Monoclinic Li2YLuSeS3 from first principles

Li2YLuSeS3 was built from Li2YScSe4 (P2/m) by replacing 75% of the Se by S in an ordered pattern, then replacing Sc by Lu.

How was it computed?
Structure relaxed by r2SCAN in our DFT code. Also run on that structure: the hybrid HSE06 (our DFT code). Relaxed separately: PBEsol (our DFT code).

Computing times, on virtual CPUs of a shared AMD EPYC server
Method | k-points | One run
r2SCAN (our DFT code) | 4×7×4 | 68 s on 1 CPU
PBEsol (our DFT code) | 4×7×4 | 38 s on 1 CPU
rSCAN (GPAW) | 4×7×4 | not given
HSE06 (our DFT code) | 2×4×2 | 51 s on 1 CPU
One run is the wall time to compute the 8-atom cell from scratch, at fixed geometry with those k-points, plus any analysis of its bands, orbitals and charges, which differs between methods.

The formation energy's elemental references include the S8 molecule.

Where are the atoms?
{"space_group": "Pm (No. 6)", "abc_angstrom": [6.646, 3.901, 6.77], "angles": [90, 110.11, 90], "sites": [["Li", "1a", 0.0029, 0, 0.9822], ["Li", "1b", 0.9971, 0.5, 0.5073], ["Lu", "1a", 0.5043, 0, 0.5049], ["S", "1a", 0.2601, 0, 0.7498], ["S", "1a", 0.7442, 0, 0.2587], ["Se", "1b", 0.2384, 0.5, 0.2503], ["S", "1b", 0.7462, 0.5, 0.7442], ["Y", "1b", 0.5069, 0.5, 0.0025]]}

What is known of its stability?
At 0 K, r2SCAN finds no imaginary vibration at the zone centre.

What does the calculation predict?
Method | Band gap (eV) | Formation energy (eV/atom) | Volume per atom (Å³) | Mean static permittivity
r2SCAN | 2.25 | −2.081 | 20.60 | 18.9
HSE06 | 2.76 | n/a | n/a | n/a
PBEsol | 1.60 | −1.846 | 19.81 | 18.5

In r2SCAN the gap is nearly direct; the valence edge is mainly S p and Se p; the conduction edge is mainly Y d and Lu d. SCAN+rVV10 in the program VASP has no result, as its relaxation didn't settle in 14 steps.